Relaxed structures: BaPd2P2

The amount of La in BaPd2P2 was varied, by putting it in place of one Ba atom in cells of 40 and 20 atoms. In each cell the atoms and the lattice relaxed.

BaPd2P2 (P4/mmm), relaxed in PBE (VASP):
{"group": "P4/mmm", "cell": {"a": 4.301, "c": 5.689}, "sites": [["Ba", "1a", 0, 0, 0], ["P", "2h", 0.5, 0.5, 0.2893], ["Pd", "2e", 0, 0.5, 0.5]]}

BaPd2P2 (P4/mmm), relaxed in LDA (Quantum ESPRESSO):
{"group": "P4/mmm", "cell": {"a": 4.184, "c": 5.546}, "sites": [["Ba", "1a", 0, 0, 0], ["P", "2h", 0.5, 0.5, 0.2802], ["Pd", "2e", 0, 0.5, 0.5]]}

BaPd2P2 (P4/mmm), relaxed in rSCAN (GPAW):
{"group": "P4/mmm", "cell": {"a": 4.284, "c": 5.727}, "sites": [["Ba", "1a", 0, 0, 0], ["P", "2h", 0.5, 0.5, 0.2921], ["Pd", "2e", 0, 0.5, 0.5]]}

La substituting for Ba in BaPd2P2 (P4/mmm), 12.5% La, relaxed in PBE (VASP):
{"group": "I4/mmm", "cell": {"a": 12.105, "c": 11.297}, "sites": [["Ba", "2b", 0, 0, 0.5], ["Ba", "4c", 0, 0.5, 0], ["Ba", "8h", 0.245, 0.245, 0.5], ["La", "2a", 0, 0, 0], ["P", "16n", 0, 0.2463, 0.3514], ["P", "16n", 0, 0.2512, 0.136], ["Pd", "16k", 0.1257, 0.3743, 0.25], ["Pd", "16m", 0.1234, 0.1234, 0.2364]]}

La substituting for Ba in BaPd2P2 (P4/mmm), 25% La, relaxed in PBE (VASP):
{"group": "I4/mmm", "cell": {"a": 8.523, "c": 11.154}, "sites": [["Ba", "2b", 0, 0, 0.5], ["Ba", "4c", 0, 0.5, 0], ["La", "2a", 0, 0, 0], ["P", "16m", 0.2471, 0.2471, 0.1389], ["Pd", "16n", 0, 0.2485, 0.2488]]}

La substituting for Ba in BaPd2P2 (P4/mmm), 25% La, relaxed in LDA (Quantum ESPRESSO):
{"group": "I4/mmm", "cell": {"a": 8.318, "c": 10.719}, "sites": [["Ba", "2b", 0, 0, 0.5], ["Ba", "4c", 0, 0.5, 0], ["La", "2a", 0, 0, 0], ["P", "16m", 0.2462, 0.2462, 0.1314], ["Pd", "16n", 0, 0.2488, 0.2499]]}

La substituting for Ba in BaPd2P2 (P4/mmm), 25% La, relaxed in rSCAN (GPAW):
{"group": "I4/mmm", "cell": {"a": 8.49, "c": 11.236}, "sites": [["Ba", "2b", 0, 0, 0.5], ["Ba", "4c", 0, 0.5, 0], ["La", "2a", 0, 0, 0], ["P", "16m", 0.2465, 0.2465, 0.1406], ["Pd", "16n", 0, 0.2487, 0.2494]]}
